Relaxed structures: SnS2

In SnS2, a fraction x of the Sn atoms was replaced by Zr. Every composition used one cell of 12 atoms with 4 of these sites, and the atoms and the lattice relaxed.

SnS2 (Cmc21), relaxed in r2SCAN+D3(BJ) (VASP):
{"group": "Cmc2_1", "cell": {"a": 3.658, "b": 6.337, "c": 11.9}, "sites": [["S", "4a", 0, 0.0001, 0.6229], ["S", "4a", 0, 0.3334, 0.3772], ["Sn", "4a", 0, 0.3333, 0]]}

SnS2 (started in Cmc21), relaxed in rev-vdW-DF2 (VASP):
{"group": "P6_3mc", "cell": {"a": 3.686, "c": 11.76}, "sites": [["S", "2a", 0, 0, 0.1262], ["S", "2b", "1/3", "2/3", 0.3738], ["Sn", "2b", "1/3", "2/3", 0.9999]]}

ZrSn3S8 (Cm), relaxed in rev-vdW-DF2 (VASP):
{"group": "Cm", "cell": {"a": 24.33, "b": 3.672, "c": 6.407, "beta": 104.6}, "sites": [["S", "2a", 0.0626, 0, 0.7314], ["S", "2a", 0.0628, 0.5, 0.2331], ["S", "2a", 0.1867, 0.5, 0.6897], ["S", "2a", 0.1871, 0, 0.1914], ["S", "2a", 0.3128, 0.5, 0.1436], ["S", "2a", 0.313, 0, 0.6455], ["S", "2a", 0.4373, 0.5, 0.936], ["S", "2a", 0.4376, 0, 0.4299], ["Sn", "2a", 0.2497, 0, 0.9176], ["Sn", "2a", 0.2502, 0.5, 0.4175], ["Sn", "2a", 0.4991, 0, 0.8301], ["Zr", "2a", 0.0011, 0, 0.3342]]}

ZrSnS4 (Cm), relaxed in rev-vdW-DF2 (VASP):
{"group": "Cm", "cell": {"a": 24.35, "b": 3.661, "c": 6.437, "beta": 105.27}, "sites": [["S", "2a", 0.0624, 0, 0.7325], ["S", "2a", 0.063, 0.5, 0.2321], ["S", "2a", 0.1869, 0.5, 0.6971], ["S", "2a", 0.1876, 0, 0.196], ["S", "2a", 0.3124, 0.5, 0.1389], ["S", "2a", 0.3129, 0, 0.6459], ["S", "2a", 0.4369, 0.5, 0.933], ["S", "2a", 0.4378, 0, 0.4256], ["Sn", "2a", 0.2504, 0.5, 0.4197], ["Sn", "2a", 0.4986, 0, 0.8273], ["Zr", "2a", 0.0016, 0, 0.3331], ["Zr", "2a", 0.2496, 0, 0.919]]}

Zr3SnS8 (Cm), relaxed in r2SCAN+D3(BJ) (VASP):
{"group": "Cm", "cell": {"a": 24.435, "b": 3.664, "c": 6.382, "beta": 104.54}, "sites": [["S", "2a", 0.0601, 0, 0.056], ["S", "2a", 0.0605, 0.5, 0.5575], ["S", "2a", 0.1889, 0.5, 0.0219], ["S", "2a", 0.1891, 0, 0.5197], ["S", "2a", 0.3121, 0.5, 0.8168], ["S", "2a", 0.3121, 0, 0.3171], ["S", "2a", 0.4385, 0.5, 0.6048], ["S", "2a", 0.4387, 0, 0.1063], ["Sn", "2a", 0.2509, 0.5, 0.4197], ["Zr", "2a", 0.2501, 0, 0.9181], ["Zr", "2a", 0.4992, 0, 0.831], ["Zr", "2a", 0.4997, 0.5, 0.3311]]}

Zr3SnS8 (Cm), relaxed in rev-vdW-DF2 (VASP):
{"group": "Cm", "cell": {"a": 24.303, "b": 3.659, "c": 6.377, "beta": 104.45}, "sites": [["S", "2a", 0.0609, 0, 0.0558], ["S", "2a", 0.0614, 0.5, 0.5575], ["S", "2a", 0.1876, 0.5, 0.0189], ["S", "2a", 0.1878, 0, 0.5205], ["S", "2a", 0.3134, 0.5, 0.8217], ["S", "2a", 0.3137, 0, 0.3156], ["S", "2a", 0.4376, 0.5, 0.6041], ["S", "2a", 0.4379, 0, 0.1059], ["Sn", "2a", 0.2514, 0.5, 0.4211], ["Zr", "2a", 0.2497, 0, 0.9177], ["Zr", "2a", 0.4991, 0, 0.8306], ["Zr", "2a", 0.4997, 0.5, 0.3307]]}
